Relaxed structures: Cu2ZnSnSeTe3

Biaxial strain was applied to Cu2ZnSnSeTe3 in the (001) plane. Positive strain is tensile. Indices refer to the conventional cell of the ordered crystal (Cm). On the tetragonal axes of the simpler crystal in which Se and Te aren't told apart, (001) is of the type {001}. The atoms and the rest of the lattice relaxed, so that the only stress is the imposed one.

Cu2ZnSnSeTe3 (Cm), relaxed in HSEsol:
{"group": "Cm", "cell": {"a": 8.4, "b": 8.462, "c": 7.282, "beta": 125.0}, "sites": [["Cu", "4b", 0.0001, 0.2365, 0.0011], ["Se", "2a", 0.12, 0, 0.2257], ["Sn", "2a", 0.002, 0, 0.4843], ["Te", "2a", 0.1008, 0.5, 0.2138], ["Te", "4b", 0.1292, 0.26, 0.7593], ["Zn", "2a", 0.479, 0, 0.4789]]}

Cu2ZnSnSeTe3 (Cm), +1% biaxial strain in the (001) plane, relaxed in r2SCAN:
{"group": "Cm", "cell": {"a": 8.574, "b": 8.615, "c": 7.318, "beta": 125.72}, "sites": [["Cu", "4b", 0.0006, 0.2374, 0.9996], ["Se", "2a", 0.3801, 0.5, 0.7786], ["Sn", "2a", 0.497, 0.5, 0.5164], ["Te", "2a", 0.4011, 0, 0.7873], ["Te", "4b", 0.3697, 0.2389, 0.2371], ["Zn", "2a", 0.021, 0.5, 0.5209]]}

Cu2ZnSnSeTe3 (Cm), +1% biaxial strain in the (001) plane, relaxed in PBEsol:
{"group": "Cm", "cell": {"a": 8.527, "b": 8.549, "c": 7.249, "beta": 125.87}, "sites": [["Cu", "4b", 0.4992, 0.2627, 0.0006], ["Se", "2a", 0.12, 0, 0.2174], ["Sn", "2a", 0.0034, 0, 0.4836], ["Te", "2a", 0.0962, 0.5, 0.2101], ["Te", "4b", 0.1319, 0.2629, 0.7665], ["Zn", "2a", 0.4785, 0, 0.4784]]}

Cu2ZnSnSeTe3 (Cm), +1% biaxial strain in the (001) plane, relaxed in HSEsol:
{"group": "Cm", "cell": {"a": 8.485, "b": 8.547, "c": 7.249, "beta": 125.59}, "sites": [["Cu", "4b", 0.5, 0.2633, 0.001], ["Se", "2a", 0.1193, 0, 0.225], ["Sn", "2a", 0.0021, 0, 0.4842], ["Te", "2a", 0.101, 0.5, 0.2133], ["Te", "4b", 0.1295, 0.2595, 0.7601], ["Zn", "2a", 0.479, 0, 0.4789]]}

Cu2ZnSnSeTe3 (Cm), +1% biaxial strain in the (001) plane, relaxed in HSE06:
{"group": "Cm", "cell": {"a": 8.589, "b": 8.656, "c": 7.345, "beta": 125.54}, "sites": [["Cu", "4b", 0.0001, 0.2369, 0.9992], ["Se", "2a", 0.3809, 0.5, 0.7729], ["Sn", "2a", 0.4983, 0.5, 0.5159], ["Te", "2a", 0.3974, 0, 0.7854], ["Te", "4b", 0.3712, 0.2416, 0.2416], ["Zn", "2a", 0.0207, 0.5, 0.5206]]}

Cu2ZnSnSeTe3 (Cm), +2% biaxial strain in the (001) plane, relaxed in r2SCAN:
{"group": "Cm", "cell": {"a": 8.659, "b": 8.7, "c": 7.285, "beta": 126.32}, "sites": [["Cu", "4b", 0.4993, 0.2623, 0.0003], ["Se", "2a", 0.1193, 0, 0.2207], ["Sn", "2a", 0.003, 0, 0.4835], ["Te", "2a", 0.0989, 0.5, 0.2122], ["Te", "4b", 0.1308, 0.2608, 0.7637], ["Zn", "2a", 0.4788, 0, 0.4791]]}

Cu2ZnSnSeTe3 (Cm), +2% biaxial strain in the (001) plane, relaxed in PBEsol:
{"group": "Cm", "cell": {"a": 8.611, "b": 8.633, "c": 7.213, "beta": 126.49}, "sites": [["Cu", "4b", 0.4991, 0.2625, 0.0005], ["Se", "2a", 0.1194, 0, 0.2166], ["Sn", "2a", 0.0035, 0, 0.4835], ["Te", "2a", 0.0962, 0.5, 0.2094], ["Te", "4b", 0.1323, 0.2626, 0.7674], ["Zn", "2a", 0.4784, 0, 0.4783]]}

Cu2ZnSnSeTe3 (Cm), +2% biaxial strain in the (001) plane, relaxed in HSEsol:
{"group": "Cm", "cell": {"a": 8.569, "b": 8.632, "c": 7.216, "beta": 126.19}, "sites": [["Cu", "4b", 0.4998, 0.2631, 0.001], ["Se", "2a", 0.1186, 0, 0.2243], ["Sn", "2a", 0.0022, 0, 0.4841], ["Te", "2a", 0.1012, 0.5, 0.2127], ["Te", "4b", 0.1299, 0.259, 0.7608], ["Zn", "2a", 0.4789, 0, 0.479]]}

Cu2ZnSnSeTe3 (Cm), +2% biaxial strain in the (001) plane, relaxed in HSE06:
{"group": "Cm", "cell": {"a": 8.674, "b": 8.742, "c": 7.314, "beta": 126.13}, "sites": [["Cu", "4b", 0.0002, 0.2371, 0.9993], ["Se", "2a", 0.3816, 0.5, 0.7735], ["Sn", "2a", 0.4983, 0.5, 0.516], ["Te", "2a", 0.3971, 0, 0.786], ["Te", "4b", 0.3708, 0.2421, 0.2409], ["Zn", "2a", 0.0207, 0.5, 0.5206]]}

Cu2ZnSnSeTe3 (Cm), +3% biaxial strain in the (001) plane, relaxed in r2SCAN:
{"group": "Cm", "cell": {"a": 8.744, "b": 8.786, "c": 7.252, "beta": 126.92}, "sites": [["Cu", "4b", 0.4993, 0.262, 0.0002], ["Se", "2a", 0.1187, 0, 0.22], ["Sn", "2a", 0.003, 0, 0.4834], ["Te", "2a", 0.099, 0.5, 0.2117], ["Te", "4b", 0.1312, 0.2604, 0.7645], ["Zn", "2a", 0.4786, 0, 0.4791]]}

Cu2ZnSnSeTe3 (Cm), +3% biaxial strain in the (001) plane, relaxed in PBEsol:
{"group": "Cm", "cell": {"a": 8.696, "b": 8.718, "c": 7.176, "beta": 127.12}, "sites": [["Cu", "4b", 0.001, 0.2378, 0.9995], ["Se", "2a", 0.3811, 0.5, 0.7843], ["Sn", "2a", 0.4965, 0.5, 0.5167], ["Te", "2a", 0.4038, 0, 0.7912], ["Te", "4b", 0.3673, 0.2377, 0.2317], ["Zn", "2a", 0.0218, 0.5, 0.5217]]}

Cu2ZnSnSeTe3 (Cm), +3% biaxial strain in the (001) plane, relaxed in HSEsol:
{"group": "Cm", "cell": {"a": 8.653, "b": 8.717, "c": 7.183, "beta": 126.8}, "sites": [["Cu", "4b", 0.4997, 0.2628, 0.0009], ["Se", "2a", 0.118, 0, 0.2236], ["Sn", "2a", 0.0023, 0, 0.484], ["Te", "2a", 0.1015, 0.5, 0.2121], ["Te", "4b", 0.1302, 0.2586, 0.7616], ["Zn", "2a", 0.4789, 0, 0.479]]}

Cu2ZnSnSeTe3 (Cm), +3% biaxial strain in the (001) plane, relaxed in HSE06:
{"group": "Cm", "cell": {"a": 8.759, "b": 8.828, "c": 7.283, "beta": 126.72}, "sites": [["Cu", "4b", 0.0004, 0.2373, 0.9995], ["Se", "2a", 0.3822, 0.5, 0.7741], ["Sn", "2a", 0.4982, 0.5, 0.5161], ["Te", "2a", 0.3968, 0, 0.7865], ["Te", "4b", 0.3705, 0.2426, 0.2401], ["Zn", "2a", 0.0207, 0.5, 0.5204]]}

Cu2ZnSnSeTe3 (Cm), +3% biaxial strain in the (001) plane, other dimensions held, relaxed in r2SCAN:
{"group": "Cm", "cell": {"a": 8.744, "b": 8.786, "c": 7.426, "beta": 125.94}, "sites": [["Cu", "4b", 0.0007, 0.2379, 0.0003], ["Se", "2a", 0.3809, 0.5, 0.7778], ["Sn", "2a", 0.4973, 0.5, 0.5166], ["Te", "2a", 0.4, 0, 0.7867], ["Te", "4b", 0.3695, 0.2401, 0.2373], ["Zn", "2a", 0.0209, 0.5, 0.5202]]}

Cu2ZnSnSeTe3 (Cm), +3% biaxial strain in the (001) plane, other dimensions held, relaxed in PBEsol:
{"group": "Cm", "cell": {"a": 8.696, "b": 8.718, "c": 7.36, "beta": 126.07}, "sites": [["Cu", "4b", 0.0008, 0.2376, 0], ["Se", "2a", 0.3811, 0.5, 0.7824], ["Sn", "2a", 0.497, 0.5, 0.5166], ["Te", "2a", 0.4031, 0, 0.7899], ["Te", "4b", 0.3678, 0.2382, 0.2333], ["Zn", "2a", 0.0214, 0.5, 0.521]]}

Cu2ZnSnSeTe3 (Cm), +3% biaxial strain in the (001) plane, other dimensions held, relaxed in HSEsol:
{"group": "Cm", "cell": {"a": 8.653, "b": 8.717, "c": 7.354, "beta": 125.81}, "sites": [["Cu", "4b", 0.4997, 0.2627, 0.0003], ["Se", "2a", 0.1184, 0, 0.2262], ["Sn", "2a", 0.0018, 0, 0.4839], ["Te", "2a", 0.1028, 0.5, 0.2144], ["Te", "4b", 0.1293, 0.258, 0.7593], ["Zn", "2a", 0.4792, 0, 0.4798]]}

Cu2ZnSnSeTe3 (Cm), +3% biaxial strain in the (001) plane, other dimensions held, relaxed in HSE06:
{"group": "Cm", "cell": {"a": 8.759, "b": 8.828, "c": 7.45, "beta": 125.77}, "sites": [["Cu", "4b", 0.0004, 0.2376, 0.0001], ["Se", "2a", 0.3816, 0.5, 0.7713], ["Sn", "2a", 0.4985, 0.5, 0.5162], ["Te", "2a", 0.3953, 0, 0.7839], ["Te", "4b", 0.3715, 0.2432, 0.2426], ["Zn", "2a", 0.0204, 0.5, 0.5196]]}
